Crystal record: Y2Co3P4 (Ibam)

The starting structure is that of Ba2Cu3P4 (Ibam), with Cu replaced by Co, and Ba replaced by Y.

VASP relaxed the atoms and the lattice in PBE, with PBE PAW potentials (P, Co, Y_sv), a 520 eV cutoff, Gaussian smearing of 0.1 eV and 6×6×6 k-points along the computed cell's own vectors. The spins are collinear and spin–orbit coupling is left out, so no moment has an orbital part. An atom's moment is the part within a sphere round it, so the atoms' moments needn't add up to the cell's. In a test, such moments on V to Ni lay typically 0.2 to 0.4 μB from measured ordered moments. In a test, a search of spin orders like the one below ended with antiparallel spins for three in four known antiferromagnets, and with parallel ones for seven in eight ferromagnets.

Computing times, on virtual CPUs of a shared server
Method | k-points | Work | Runs | Total CPU time
PBE (VASP) | 6×6×6 | 1 cell of 18 atoms, relaxed | 5 | 6.3 h
A total includes any relaxation, mostly from another method's geometry, and further runs for band edges, spin states, other properties or references, whose cells and meshes can differ.

The PBE formation energy is against the pure elements, each relaxed by the same method, and has no fitted corrections. In a test on known compounds, such values lay typically 0.05 eV per atom from measured enthalpies, and over 0.18 in one case of ten. It doesn't show whether the crystal is stable against other compounds.

The crystal is orthorhombic (Ibam). Its 18-atom cell in fractional coordinates:
a, b, c = 7.65, 7.65, 7.65 Å; α, β, γ = 104.99°, 89.3°, 138.89°
P 0.8745 0.3762 0.2507
P 0.1255 0.6238 0.7493
P 0.6255 0.8762 0.5017
P 0.3745 0.1238 0.4983
P 0.6265 0.6242 0.2507
P 0.3735 0.3758 0.7493
P 0.1265 0.8758 0.0023
P 0.8735 0.1242 0.9977
Co 0.25 0.75 0.5
Co 0.75 0.25 0.5
Co 0.9976 0.25 0.7476
Co 0.5024 0.25 0.2524
Co 0.4976 0.75 0.7476
Co 0.0024 0.75 0.2524
Y 0.1224 0.2427 0.3652
Y 0.8776 0.7573 0.6348
Y 0.3776 0.7427 0.1203
Y 0.6224 0.2573 0.8797

Spin moments in μB, in the same order of atoms:
PBE: 0.01 0.01 0.01 0.01 0.00 0.00 0.00 0.00 0.52 0.52 0.44 0.44 0.44 0.44 0.00 0.00 0.00 0.00

Net spin moment of the 18-atom cell: PBE gives 2.85 μB
Formation energy: PBE gives −1.042 eV/atom
Volume: PBE gives 15.13 Å³ per atom

In PBE the state given has parallel spins, and no gap or one of under 0.1 eV. Its spins started with sizes of 2.5 μB on Co. The crystal was first relaxed from a start with parallel spins, and two other patterns of signs were then tried at that geometry. The first state is the one given. The nearest other had antiparallel spins that don't cancel, with a net moment of 1.04 μB for this cell, and lay within 1 meV per atom of Co of it, above or below. So small a difference leaves the true order open. The relaxation kept the symmetry of the atoms and their starting spins. Any distortions of under 0.02 Å were then averaged out.